Relaxed structures from a DFT study of interstitial Pt in LaAlO3 (R-3c)

They can include metastable forms and reference structures, such as a clean host or a free molecule. Learned potentials proposed many of the starting structures, and made any amorphous part.

A periodic cell (Al16La16O48Pt, charge +4), relaxed in r2SCAN:
81
Lattice="-5.3688 3.0997 8.7405 -5.3688 -3.0997 -8.7405 0 -6.1993 8.7405" pbc="T T T"
La -5.377 -3.096 -5.441
Al -2.748 -1.545 -4.312
O -5.253 -4.562 -3.342
O -6.802 -2.347 -3.174
O -4.13 -2.088 -3.205
Al -5.351 -3.05 -2.198
O -3.686 -3.858 -1.194
La -5.393 -6.238 -1.074
La -8.018 -1.547 -1.082
La -3.14 -0.789 -1.06
O -6.446 -4 -1.013
O -5.451 -1.541 -0.972
Al -8.009 -4.641 -0.014
Al -5.589 0.031 0.132
Al -0.065 0.006 0.051
O -2.458 -3.113 0.857
O -5.322 -7.683 1.031
O -8.017 -3.062 1.034
O -4.196 -5.24 1.141
La -5.437 -3.093 1.147
O -1.509 -0.575 1.056
O -6.829 -5.451 1.22
O -9.544 -0.836 1.198
O -4.156 -0.75 1.152
O -6.871 -0.674 1.163
Al -5.386 -6.188 2.211
Al -8.082 -1.567 2.218
Al -2.666 -1.499 2.171
O -3.912 -2.53 3.116
O -3.956 -6.93 3.227
O -6.648 -2.308 3.242
O -1.244 -2.276 3.17
O -6.642 -7.113 3.299
La -8.049 -4.668 3.299
La -2.697 -4.675 3.337
O -9.31 -2.485 3.298
La -5.347 0.002 3.264
O -5.467 -4.709 3.394
O -8.157 -0.062 3.418
O -2.765 -0.052 3.369
Al -10.716 -3.093 4.376
Al -5.323 -3.091 4.357
O -5.144 -1.474 5.266
O -7.982 -6.119 5.381
La -5.499 -6.148 5.378
O -1.356 -3.706 5.427
La -8.072 -1.693 5.351
La -2.585 -1.531 5.408
O -2.652 -6.091 5.454
O -4.032 -3.842 5.485
O -4.114 1.003 5.456
O -9.454 -3.897 5.56
O -6.735 -3.73 5.553
O -6.817 0.577 5.712
Al -5.094 -0.109 6.439
Al -2.611 -4.457 6.465
Al -8.089 -4.683 6.605
O -3.758 -0.713 7.486
O -9.423 -5.697 7.62
O -6.727 -5.438 7.637
O -1.32 -5.36 7.567
O -6.353 -1.253 7.606
O -4.131 -5.258 7.675
La -5.313 -3.233 7.676
O -2.662 -3.101 7.695
Pt -7.338 0.319 7.654
O -8.214 -3.272 7.834
O -5.553 1.274 7.779
Al -8.134 -1.825 8.904
O -5.419 -4.625 9.847
O -4.142 -2.237 9.776
La -8.135 -4.724 9.926
La -2.67 -4.513 9.953
O -6.877 -2.446 10.031
La -5.248 -0.064 9.984
Al -5.408 -3.131 10.974
O -3.941 -3.832 11.937
O -5.416 -1.604 12.093
O -6.616 -4.062 12.2
Al -2.699 -4.64 13.129
La -5.356 -3.059 14.2

A periodic cell (Al16La16O48Pt, charge +2), relaxed in r2SCAN:
81
Lattice="-5.3688 3.0997 8.7405 -5.3688 -3.0997 -8.7405 0 -6.1993 8.7405" pbc="T T T"
La -5.373 -3.113 -5.465
O -5.348 -4.614 -3.336
O -4.1 -2.206 -3.316
O -6.818 -2.376 -3.198
Al -5.422 -3.126 -2.261
La -2.235 -1.267 -1.468
O -3.95 -3.913 -1.226
La -5.373 -6.196 -1.1
La -8.076 -1.56 -1.098
O -5.489 -1.537 -1.125
O -6.631 -3.988 -1.029
Pt -4.033 -2.328 -0.013
O -5.353 -7.71 1.024
O -1.437 -0.67 1.008
O -4.158 -5.317 1.06
O -8.14 -3.081 1.061
O -2.578 -3.121 1.101
O -6.812 -0.7 1.052
O -6.889 -5.513 1.222
O -9.506 -0.797 1.185
O -4.117 -0.742 1.2
La -5.836 -3.39 1.447
Al -5.379 -6.274 2.201
Al -8.121 -1.516 2.197
Al -2.648 -1.532 2.237
O -3.939 -6.939 3.171
O -1.254 -2.284 3.177
O -6.611 -7.132 3.32
La -2.703 -4.649 3.265
O -3.972 -2.451 3.29
O -9.342 -2.424 3.319
O -6.714 -2.267 3.295
O -8.121 -0.026 3.302
La -5.395 -0.01 3.283
O -2.725 -0.044 3.313
La -8.168 -4.691 3.355
O -5.458 -4.73 3.383
Al -5.375 -3.104 4.432
Al -0.025 -3.081 4.363
Al -2.675 1.523 4.355
O -2.611 -6.127 5.336
O -8.032 -6.163 5.395
O -1.455 -3.728 5.399
La -8.048 -1.549 5.429
O -5.318 -1.53 5.415
La -2.698 -1.549 5.44
O -6.726 0.708 5.425
O -4.099 0.869 5.396
La -5.37 -6.205 5.456
O -9.497 -3.922 5.538
O -4.127 -3.917 5.544
O -6.814 -3.761 5.453
Al -2.691 -4.583 6.518
Al -5.316 -0.041 6.521
Al -8.047 -4.645 6.569
O -6.617 -5.381 7.546
O -1.183 -5.344 7.498
O -3.931 -0.759 7.532
La -5.378 -3.104 7.633
O -9.269 -5.528 7.698
O -3.912 -5.541 7.657
O -8.094 -3.142 7.696
O -2.714 -3.147 7.695
O -6.624 -0.862 7.665
O -5.299 1.522 7.658
Al -5.416 -6.127 8.722
Al -8.024 -1.63 8.736
Al -2.756 -1.59 8.706
Al -10.682 -6.167 8.753
La -8.051 -4.659 9.823
La -2.696 -4.661 9.815
O -5.343 -4.615 9.762
O -4.171 -2.227 9.759
La -5.36 0.003 9.818
O -6.822 -2.376 9.914
Al -5.39 -3.112 10.889
O -3.938 -3.833 11.92
O -6.621 -3.993 12.01
O -5.405 -1.594 12.062
Al -8.062 -4.653 13.027
La -5.266 -3.064 14.108

A periodic cell (Al16La16O48Pt), relaxed in r2SCAN:
81
Lattice="-5.3688 3.0997 8.7405 -5.3688 -3.0997 -8.7405 0 -6.1993 8.7405" pbc="T T T"
La -5.351 -3.094 -5.463
Al -5.367 -6.163 -4.368
Al -2.684 -1.561 -4.335
O -6.638 -2.295 -3.538
O -5.27 -4.615 -3.309
O -4.029 -2.238 -3.213
Al -5.57 -3.035 -2.27
O -7.173 -3.701 -1.45
Pt -3.174 -3.622 -1.267
O -5.578 -1.465 -1.189
La -5.333 -6.242 -1.111
La -8.087 -1.527 -1.104
La -2.593 -1.146 -1.085
O -5.016 -3.973 -0.835
Al -8.058 -4.603 -0.047
Al -5.364 -0.007 -0.002
O -6.589 -5.427 0.92
O -3.959 -0.921 0.954
O -9.33 -0.823 0.998
O -5.218 -7.772 1.141
O -7.908 -3.104 1.087
O -1.284 -0.756 1.131
La -5.356 -3.042 1.196
O -6.647 -0.73 1.18
O -3.879 -5.49 1.339
O -2.409 -3.277 1.341
Al -8.035 -1.563 2.129
Al -5.344 -6.196 2.201
Al -2.644 -1.572 2.182
O -6.816 -6.926 3.131
O -9.396 -2.37 3.185
O -4.038 -2.343 3.218
O -2.825 0.053 3.192
La -8.03 -4.662 3.262
O -5.478 -4.637 3.282
O -6.702 -2.302 3.297
O -8.153 -0.015 3.258
La -5.335 0.02 3.287
O -4.104 -6.944 3.442
La -2.653 -4.654 3.403
O -1.343 -2.19 3.394
Al -8.053 -7.724 4.348
Al -5.331 -3.102 4.372
La -8.013 -1.659 5.184
O -6.623 0.748 5.346
O -9.323 -3.881 5.404
O -3.973 -3.907 5.381
O -5.242 -1.545 5.437
La -2.71 -1.527 5.391
O -7.919 -6.181 5.484
La -5.374 -6.209 5.472
O -2.525 -6.152 5.498
O -1.28 -3.822 5.535
O -3.94 0.791 5.55
O -6.652 -3.807 5.552
Al -5.352 0.027 6.546
Al -8.016 -4.636 6.597
Al -2.67 -4.546 6.556
O -9.43 -5.443 7.569
O -4.057 -5.393 7.583
La -5.343 -3.078 7.632
O -2.807 -3.041 7.62
O -6.55 -0.838 7.626
O -5.457 1.639 7.59
O -6.722 -5.344 7.772
O -1.348 -5.255 7.765
O -8.107 -3.191 7.806
O -4.181 -0.736 7.84
Al -10.692 -6.175 8.758
Al -7.894 -1.823 9.124
La -2.659 -4.579 9.847
O -6.471 -2.501 9.785
La -5.348 -0.005 9.829
La -8.016 -4.74 9.872
O -5.155 -4.73 9.928
O -3.871 -2.333 9.986
Al -5.305 -3.133 10.985
O -6.772 -3.905 11.954
O -5.466 -1.527 12.032
O -4.09 -3.81 12.189
La -5.322 -3.079 14.205

A periodic cell (Al16La16O48Pt, charge +1, atomic moments summing to 0.9 μB), relaxed in r2SCAN:
81
Lattice="-5.3688 3.0997 8.7405 -5.3688 -3.0997 -8.7405 0 -6.1993 8.7405" pbc="T T T"
La -5.354 -3.097 -5.426
Al -8.048 -1.567 -4.323
O -6.672 -2.413 -3.37
O -4.133 -2.22 -3.311
O -5.228 -4.701 -3.237
Al -5.432 -3.109 -2.163
Pt -2.68 -3.1 -2.162
O -6.8 -3.883 -1.18
La -5.361 -6.186 -1.081
La -8.045 -1.564 -1.075
O -5.473 -1.512 -1.095
O -4.247 -3.924 -0.846
La -2.663 -1.027 -0.73
Al -8.056 -4.628 -0.009
Al -2.691 -4.686 0.066
O -6.662 -5.497 1
O -9.364 -0.859 1.01
O -7.917 -3.126 1.119
La -5.37 -3.08 1.135
O -2.568 -3.094 1.138
O -4.055 -0.79 1.129
O -5.206 -7.769 1.171
O -3.947 -5.432 1.21
O -6.702 -0.726 1.156
O -1.303 -0.69 1.223
Al -8.053 -1.547 2.135
Al -5.336 -6.203 2.205
Al -2.682 -1.548 2.272
O -6.767 -6.983 3.221
La -8.035 -4.754 3.22
O -5.473 -4.639 3.244
O -9.43 -2.41 3.184
La -2.688 -4.66 3.287
O -4.034 -2.365 3.254
O -6.68 -2.304 3.28
O -8.17 -0.003 3.271
La -5.361 -0.013 3.271
O -2.814 0.032 3.288
O -4.062 -6.885 3.406
O -1.371 -2.236 3.397
Al -2.674 -7.71 4.344
Al -5.31 -3.13 4.369
Al -0.057 -3.132 4.362
La -8.076 -2.065 5.136
O -9.365 -4.041 5.332
O -6.487 0.827 5.254
O -3.979 -3.956 5.371
O -7.909 -6.259 5.539
La -5.363 -6.198 5.491
O -6.64 -3.942 5.508
O -1.3 -3.845 5.549
O -5.265 -1.585 5.507
La -2.69 -1.531 5.483
O -2.553 -6.212 5.553
O -3.936 0.785 5.586
Al -8.051 -4.718 6.597
Al -2.685 -4.576 6.552
Al -5.303 0.013 6.572
O -9.435 -5.446 7.602
O -4.096 -5.354 7.639
O -8.177 -3.08 7.594
O -2.829 -3.036 7.612
O -5.506 1.609 7.643
La -5.374 -3.099 7.662
O -6.601 -0.874 7.723
O -6.757 -5.338 7.777
O -1.371 -5.253 7.817
O -4.062 -0.68 7.78
Al -10.678 -6.162 8.786
Al -5.426 -6.164 8.78
O -6.672 -2.41 9.747
La -5.381 0 9.838
O -5.26 -4.653 9.903
La -8.046 -4.635 9.861
La -2.702 -4.541 9.93
O -3.969 -2.306 9.93
Al -5.399 -3.092 10.946
O -6.789 -3.867 11.939
O -5.531 -1.527 11.981
O -4.072 -3.798 12.15
La -5.371 -3.107 14.227

A periodic cell (Al16La16O48Pt, charge +3, atomic moments summing to 0.9 μB), relaxed in r2SCAN:
81
Lattice="-5.3688 3.0997 8.7405 -5.3688 -3.0997 -8.7405 0 -6.1993 8.7405" pbc="T T T"
La -5.375 -3.106 -5.477
O -5.349 -4.617 -3.341
O -4.113 -2.206 -3.314
O -6.818 -2.367 -3.19
Al -5.432 -3.143 -2.271
La -2.229 -1.252 -1.471
O -3.935 -3.906 -1.229
La -5.377 -6.204 -1.103
La -8.092 -1.555 -1.107
O -5.458 -1.546 -1.1
O -6.622 -3.981 -1.027
Pt -4.03 -2.327 -0.016
O -5.352 -7.715 1.03
O -6.81 -0.705 1.039
O -1.446 -0.676 1.005
O -4.156 -5.323 1.057
O -8.145 -3.086 1.064
O -2.611 -3.112 1.075
O -6.885 -5.514 1.219
O -9.502 -0.801 1.182
O -4.134 -0.753 1.205
La -5.846 -3.408 1.454
Al -5.378 -6.276 2.2
Al -8.123 -1.526 2.198
Al -2.638 -1.515 2.247
O -3.942 -6.94 3.178
O -1.252 -2.291 3.166
O -6.614 -7.127 3.322
La -2.688 -4.665 3.278
O -3.957 -2.452 3.29
O -9.339 -2.419 3.322
O -6.708 -2.262 3.294
O -8.118 -0.023 3.297
La -5.392 0.006 3.29
O -2.721 -0.041 3.317
La -8.177 -4.7 3.358
O -5.456 -4.728 3.378
Al -5.378 -3.109 4.431
Al -0.023 -3.083 4.359
Al -2.677 1.525 4.358
O -2.613 -6.129 5.342
O -8.036 -6.166 5.401
La -5.382 -6.192 5.439
O -6.811 -3.768 5.449
O -1.455 -3.731 5.396
La -8.046 -1.564 5.427
O -5.319 -1.534 5.421
O -6.731 0.706 5.426
O -4.1 0.863 5.396
O -9.494 -3.918 5.537
O -4.126 -3.917 5.54
La -2.695 -1.552 5.454
Al -2.691 -4.58 6.518
Al -5.314 -0.031 6.52
Al -8.046 -4.647 6.566
O -6.616 -5.389 7.541
O -1.185 -5.345 7.499
O -3.935 -0.755 7.537
La -5.374 -3.1 7.632
O -9.271 -5.521 7.7
O -3.914 -5.533 7.66
O -8.088 -3.145 7.69
O -2.716 -3.142 7.689
O -6.627 -0.853 7.679
O -5.295 1.529 7.654
Al -5.409 -6.101 8.72
Al -8.029 -1.656 8.737
Al -2.753 -1.59 8.705
Al -10.684 -6.166 8.754
La -8.063 -4.657 9.827
La -2.693 -4.654 9.821
O -5.35 -4.613 9.768
O -4.167 -2.236 9.758
La -5.344 -0.003 9.826
O -6.822 -2.368 9.917
Al -5.391 -3.11 10.892
O -3.943 -3.838 11.92
O -6.626 -3.988 12.01
O -5.401 -1.591 12.057
Al -8.059 -4.648 13.029
La -5.26 -3.055 14.099

A periodic cell (Al16La16O48Pt), relaxed in r2SCAN:
81
Lattice="-5.3688 3.0997 8.7405 -5.3688 -3.0997 -8.7405 0 -6.1993 8.7405" pbc="T T T"
La -5.384 -3.107 -5.441
Al -5.381 -6.166 -4.355
O -6.775 -2.539 -3.382
O -4.053 -2.215 -3.278
O -5.222 -4.661 -3.234
Al -5.41 -3.064 -2.21
O -5.823 -1.323 -1.417
La -2.269 -1.301 -1.441
O -3.972 -3.918 -1.18
La -5.35 -6.16 -1.091
O -6.665 -3.948 -1.053
La -8.092 -1.554 -1.1
Pt -4.028 -2.296 0.02
O -5.284 -7.74 1.074
O -6.818 -5.535 1.139
O -4.103 -5.331 1.118
O -8.094 -3.114 1.115
O -9.451 -0.825 1.119
O -6.768 -0.722 1.086
O -1.384 -0.711 1.055
O -4.077 -0.684 1.205
La -5.787 -3.36 1.429
O -2.228 -3.337 1.408
Al -5.372 -6.268 2.202
Al -2.64 -1.59 2.213
Al -8.104 -1.517 2.205
O -2.818 0.001 3.246
O -6.663 -7.103 3.272
O -3.976 -6.909 3.258
La -8.146 -4.69 3.348
La -2.684 -4.665 3.288
O -9.364 -2.405 3.298
O -4 -2.44 3.27
O -6.72 -2.247 3.335
O -8.156 -0.006 3.281
La -5.358 -0.014 3.25
O -5.517 -4.711 3.363
O -1.276 -2.123 3.383
Al -5.37 -3.097 4.435
Al -2.67 1.51 4.355
La -5.372 -6.19 5.448
O -2.537 -6.144 5.373
O -9.446 -3.999 5.437
La -2.673 -1.545 5.439
O -6.705 0.689 5.401
O -4.061 0.855 5.439
O -7.936 -6.207 5.469
O -4.076 -3.944 5.475
O -6.772 -3.77 5.489
O -1.389 -3.751 5.468
La -8.063 -1.537 5.488
O -5.266 -1.547 5.454
Al -2.683 -4.588 6.536
Al -5.317 -0.037 6.531
Al -8.043 -4.625 6.583
O -3.959 -5.523 7.614
O -1.242 -5.322 7.6
O -8.206 -3.069 7.625
O -3.97 -0.728 7.615
O -5.329 1.558 7.622
O -9.326 -5.494 7.654
O -6.678 -5.193 7.72
La -5.384 -3.104 7.666
O -2.772 -3.115 7.665
O -6.652 -0.831 7.65
Al -5.413 -6.178 8.69
Al -2.737 -1.585 8.716
Al -10.689 -6.169 8.76
Al -8.015 -1.569 8.786
La -8.038 -4.652 9.812
O -5.229 -4.67 9.839
La -2.707 -4.696 9.828
O -6.754 -2.561 9.753
O -4.101 -2.255 9.822
La -5.326 0 9.837
Al -5.383 -3.126 10.891
O -6.649 -3.984 11.989
O -3.974 -3.76 12.033
O -5.487 -1.548 12.007
Al -8.053 -4.656 13.039
La -5.28 -3.064 14.13

A periodic cell (Al40La40O120Pt, charge +2), relaxed in r2SCAN:
201
Lattice="-2.6844 -4.6495 13.1107 8.0532 7.7492 8.7405 -13.4219 1.5498 4.3702" pbc="T T T"
O 1.431 2.416 3.234
La -5.393 0 3.315
O -2.789 -0.022 3.328
La 0.024 0.01 3.296
O -1.252 2.182 3.282
Al -2.687 1.55 4.368
Al -8.052 1.55 4.377
O -4.124 0.919 5.448
O -2.573 3.12 5.419
La -0.025 3.089 5.444
O 2.788 3.121 5.411
La -2.678 -1.541 5.485
O -6.801 0.664 5.493
O -1.432 0.683 5.506
O -9.48 0.912 5.458
O 1.25 0.917 5.457
La -5.37 3.104 5.461
Al 2.64 4.613 6.479
Al -10.734 0.005 6.568
Al -5.376 0.005 6.558
Al -0.004 -0.001 6.555
O 4.095 3.83 7.538
O -1.261 -0.919 7.647
O -9.313 -0.675 7.617
O -3.938 -0.664 7.605
La -8.056 1.546 7.648
La -2.703 1.545 7.637
O -6.623 3.986 7.617
O -1.271 3.954 7.588
O -6.631 -0.91 7.654
O -10.85 1.529 7.691
O -5.496 1.535 7.669
O -0.123 1.514 7.679
O -9.3 3.731 7.663
O -3.943 3.738 7.652
O 1.407 3.744 7.682
Al -8.06 -1.542 8.742
Al -2.689 -1.53 8.737
Al -10.736 3.099 8.743
Al -5.371 3.099 8.733
Al -0.075 3.058 8.709
Pt 4.025 5.423 8.741
O -4.115 -2.145 9.819
O -13.301 0.021 9.803
La -10.735 0.005 9.834
O -7.941 0.028 9.804
La -5.382 0.025 9.823
O -2.559 0.016 9.806
La -0.015 -0.021 9.835
O -1.463 2.435 9.807
O -6.805 2.466 9.819
La -8.03 4.65 9.794
La -2.684 4.64 9.829
O -5.248 4.652 9.805
O -0.043 4.653 9.83
O 1.262 7.074 9.833
O 6.645 7.104 9.798
O -1.42 -2.413 9.862
O -9.49 2.24 9.888
O -4.128 2.22 9.87
O 1.204 2.203 9.909
O -1.428 6.9 9.871
O 3.957 7.018 9.942
La 2.231 4.351 10.206
Al -5.371 -3.013 10.898
Al -2.702 1.537 10.914
Al -8.056 1.552 10.925
Al -5.303 6.16 10.896
Al -0.066 6.239 10.954
Al 5.412 6.235 11.001
O -3.889 -3.752 11.941
O -10.86 -1.572 12.048
O -0.126 -1.566 12.044
La -13.391 -1.532 11.99
La -8.057 -1.526 12.011
La -2.671 -1.528 12.015
O -9.313 0.636 12.027
O -3.944 0.645 12.025
O 1.43 0.595 12.031
O -11.998 0.867 11.983
O -6.624 0.869 11.976
O -1.265 0.863 11.988
La -10.749 3.082 12.021
La -5.357 3.086 12.013
O -2.786 3.073 12.048
O -6.631 5.324 12.017
O 4.077 5.282 12.016
O -3.941 5.498 11.979
O -5.326 7.746 12.02
O -0.121 7.746 12.046
La -2.685 7.758 12.023
O -5.48 -1.56 12.051
La -0.145 3.041 12.13
O 2.521 3.022 12.13
O -8.155 3.056 12.055
O -1.292 5.315 12.054
O 1.348 5.512 12.068
Al -10.739 -0.004 13.113
Al -5.368 0.005 13.107
Al 0.004 -0.02 13.113
Al -8.016 4.559 13.109
Al -2.703 4.657 13.121
Al 2.681 4.654 13.193
La -10.75 -3.087 14.208
O -7.952 -3.056 14.165
La -5.358 -3.081 14.2
O -2.562 -3.064 14.172
O -9.483 -0.869 14.244
O -4.108 -0.867 14.238
O -12.163 -0.645 14.195
O -6.794 -0.637 14.193
O -1.424 -0.631 14.203
La -8.05 1.525 14.21
La -2.716 1.532 14.23
La 2.682 1.534 14.203
O -10.627 1.56 14.17
O -5.247 1.572 14.172
O 0.122 1.571 14.17
O -6.794 3.775 14.241
O -1.433 3.767 14.24
O 3.948 3.78 14.238
O -9.497 3.993 14.218
O -4.119 4.012 14.194
O 1.252 4.024 14.244
O -7.914 6.189 14.213
La -5.331 6.211 14.201
O -2.594 6.22 14.19
La -0.025 6.204 14.225
O 2.812 6.225 14.188
O -4.099 8.444 14.262
Al -8.052 -1.551 15.296
Al -13.405 -1.537 15.306
Al -2.682 -1.549 15.296
Al -10.736 3.014 15.323
Al -5.372 3.101 15.296
Al -0.003 3.1 15.319
O -6.617 -2.24 16.332
O -9.302 -2.466 16.402
O -14.644 -2.435 16.413
O -11.979 -2.22 16.35
La -10.726 -0.025 16.398
O -8.166 -0.028 16.417
La -5.373 -0.006 16.388
O -2.807 -0.021 16.417
La -0.008 -0.009 16.366
O -6.624 2.179 16.386
O -1.256 2.175 16.396
O -9.308 2.407 16.361
O -3.94 2.431 16.356
O 1.42 2.42 16.353
La -8.061 4.636 16.403
O -5.502 4.632 16.412
O -0.141 4.625 16.435
O 5.246 4.629 16.422
La -2.691 4.652 16.4
La 2.687 4.666 16.39
O -3.946 6.839 16.399
O -6.622 7.069 16.351
Al 2.687 1.546 17.398
Al -16.032 -3.058 17.511
Al -8.047 1.542 17.478
Al -2.685 1.551 17.482
Al -5.37 6.198 17.479
O -7.912 3.124 18.526
O -2.552 3.117 18.549
O 2.847 3.178 18.461
La -13.404 -1.545 18.584
O -10.611 -1.535 18.552
O -12.169 0.664 18.616
O -6.794 0.675 18.604
O -1.432 0.679 18.611
O -9.476 0.91 18.567
O -4.108 0.91 18.562
O 1.291 0.917 18.575
La -5.363 3.097 18.56
La 0.006 3.113 18.557
O -4.114 5.318 18.605
O 1.254 5.343 18.6
O -6.798 5.573 18.566
O -1.429 5.57 18.575
Al -8.051 4.649 19.643
Al -10.731 -0.005 19.663
Al -5.373 -0.005 19.653
Al -2.682 4.648 19.664
La 3.139 1.849 20.383
La -8.029 1.546 20.737
O -0.141 1.56 20.747
O -9.306 3.725 20.717
O 1.442 3.756 20.742
O -6.621 3.982 20.722
O -1.261 3.974 20.72
O -10.866 1.525 20.773
O -5.46 1.529 20.771
La -2.723 1.538 20.76
O -3.935 3.737 20.767
Al -5.351 3.093 21.84
Al -0.038 3.191 21.852
La -7.91 4.708 22.833
O -9.402 2.237 22.893
O -6.762 2.434 22.907
O -5.268 4.676 22.913

A periodic cell (Al40La40O120Pt), relaxed in r2SCAN:
201
Lattice="-2.6844 -4.6495 13.1107 8.0532 7.7492 8.7405 -13.4219 1.5498 4.3702" pbc="T T T"
O -2.879 0.022 3.237
La -5.379 0.001 3.283
La -0.012 -0.001 3.276
O 1.293 2.417 3.343
Al -2.703 1.545 4.368
Al -8.061 1.557 4.356
O -1.334 0.665 5.347
O -6.7 0.697 5.378
La -0.045 3.096 5.422
O 2.782 3.124 5.396
La -2.695 -1.528 5.474
O 1.345 0.849 5.539
O -9.381 0.872 5.547
O -4.019 0.856 5.544
La -5.381 3.1 5.465
O -2.53 3.083 5.466
Al 2.519 4.712 6.479
Al -10.74 0.009 6.561
Al -5.376 0.002 6.559
Al -0.017 0.003 6.554
Al -2.722 4.641 6.565
O 0.98 3.925 7.381
O -9.435 3.784 7.509
O -4.1 3.773 7.516
O -1.383 -0.853 7.553
O -6.753 -0.844 7.553
La -8.061 1.497 7.614
O -10.913 1.564 7.643
La -2.7 1.568 7.644
O -0.211 1.556 7.629
O -6.727 3.915 7.646
O -9.417 -0.654 7.748
O -4.06 -0.669 7.742
O -5.555 1.539 7.664
O -1.52 3.941 7.814
O 3.288 3.854 7.85
Al -8.063 -1.531 8.739
Al -2.695 -1.527 8.736
Al -10.791 3.106 8.724
Al -5.353 3.103 8.726
Al -0.052 3.122 8.711
La -8.095 4.505 9.486
O -1.329 -2.402 9.734
O -4 2.246 9.738
O 1.388 2.275 9.678
O 4.034 6.83 9.723
La -10.747 0.006 9.835
O -7.88 0.028 9.833
La -5.374 0.031 9.826
O -2.507 0.014 9.835
La -0.007 0.026 9.814
O -9.375 2.28 9.758
O -5.173 4.675 9.769
O 0.152 4.656 9.839
O -1.342 6.892 9.756
O -4.011 -2.189 9.914
O -13.232 -0.017 9.878
O -6.695 2.44 9.941
O -1.297 2.396 9.941
La -2.685 4.666 9.857
La 2.64 4.679 9.915
O 6.712 7.035 9.881
O 1.345 7.067 9.92
Al -5.378 -2.985 10.892
Al -2.676 1.559 10.923
Al -0.006 6.211 10.93
Al -5.302 6.252 10.877
Al 2.659 1.535 10.96
Al -8.059 1.55 10.966
Al 5.377 6.167 10.951
Pt -8.232 5.65 11.801
O -9.442 0.649 11.907
O -4.042 0.707 11.929
O 1.281 0.709 11.897
La -13.435 -1.53 12.013
O -10.959 -1.528 12.003
La -8.069 -1.55 12.006
O -5.555 -1.5 11.987
La -2.676 -1.524 12.005
O -0.173 -1.524 11.994
La -10.763 3.095 12
La -5.345 3.074 12.016
O -2.848 3.119 12.002
La -0.018 3.108 12.017
O -1.289 5.328 11.969
O 4.011 5.351 11.986
O -3.87 5.613 12.041
O -5.5 7.833 11.967
La -2.68 7.77 12.01
O -0.179 7.764 12.013
O -4.038 -3.687 12.114
O -12.128 0.888 12.131
O -6.719 0.857 12.125
O -1.38 0.875 12.123
O 2.467 3.106 12.052
O -6.273 5.294 12.061
O 1.344 5.548 12.108
O -8.25 2.96 12.225
Al -10.759 0.001 13.103
Al -5.352 -0.004 13.11
Al -0.009 0.01 13.094
Al -2.656 4.669 13.107
Al 2.668 4.661 13.135
Al -8.003 4.34 13.552
O -9.373 -0.882 14.1
O -4 -0.918 14.071
O -1.323 3.78 14.107
O 4.02 3.78 14.147
O -4.005 8.43 14.117
La -10.757 -3.09 14.199
O -7.873 -3.13 14.239
O -2.511 -3.125 14.227
La -8.056 1.418 14.248
O -10.565 1.531 14.219
La -2.672 1.558 14.195
O 0.173 1.551 14.206
La 2.671 1.553 14.224
O -6.609 3.596 14.192
La -5.333 6.205 14.187
O -2.497 6.195 14.24
La -0.002 6.2 14.191
O 2.845 6.2 14.229
La -5.379 -3.044 14.251
O -12.062 -0.688 14.286
O -6.686 -0.722 14.294
O -1.321 -0.696 14.275
O -5.136 1.481 14.27
O -4.005 3.969 14.272
O 1.341 3.991 14.3
O -9.391 3.905 14.469
O -7.789 6.017 14.468
Al -8.067 -1.58 15.306
Al -2.692 -1.55 15.277
Al -13.426 -1.53 15.29
Al -5.337 3.068 15.347
Al -0.01 3.117 15.292
O -14.776 -2.363 16.318
O -9.428 -2.422 16.29
O -4.071 -2.4 16.29
O -2.891 0.026 16.336
O -1.384 2.27 16.281
O -4.037 6.904 16.324
La -10.759 0.001 16.367
O -8.241 -0.016 16.384
La -5.381 -0.002 16.413
La -0.035 0.026 16.372
O -6.724 2.211 16.36
O -5.553 4.671 16.388
La -2.693 4.669 16.39
O -0.194 4.672 16.384
La 2.667 4.661 16.385
O 5.175 4.669 16.391
O -12.108 -2.221 16.47
O -6.741 -2.231 16.483
O -9.458 2.386 16.545
O 1.32 2.437 16.466
O -4.045 2.453 16.515
La -8.056 4.649 16.543
O -6.709 7.155 16.545
Al -16.07 -3.076 17.485
Al -8.066 1.536 17.503
Al -2.706 1.569 17.468
Al 2.67 1.553 17.502
Al -5.368 6.214 17.49
O -12.057 0.695 18.439
O -1.349 0.725 18.377
O -10.584 -1.547 18.535
O -6.707 0.664 18.487
La -0.03 3.112 18.55
O -4.021 5.324 18.481
O 1.354 5.374 18.464
La -13.428 -1.542 18.556
O 1.285 0.917 18.617
O -7.887 3.091 18.619
La -5.371 3.105 18.595
O -2.519 3.105 18.6
O 2.847 3.166 18.578
O -9.37 0.85 18.664
O -4.021 0.842 18.661
O -6.719 5.516 18.657
O -1.336 5.533 18.661
Al -10.745 -0.001 19.575
Al -8.072 4.661 19.702
Al -2.704 4.665 19.673
O -10.921 1.544 20.721
O -5.564 1.577 20.734
O -0.264 1.651 20.676
O -9.438 3.804 20.687
O -4.072 3.808 20.678
O 1.276 3.901 20.674
La -2.74 1.548 20.76
La -8.058 1.565 20.759
La 2.723 1.987 20.772
O -6.741 4.001 20.854
O -1.396 4.038 20.886
Al -5.378 3.12 21.846
Al -0.053 3.114 21.849
O -9.351 2.264 22.823
La -8.03 4.673 22.928
O -6.69 2.453 22.987
O -5.211 4.663 22.952
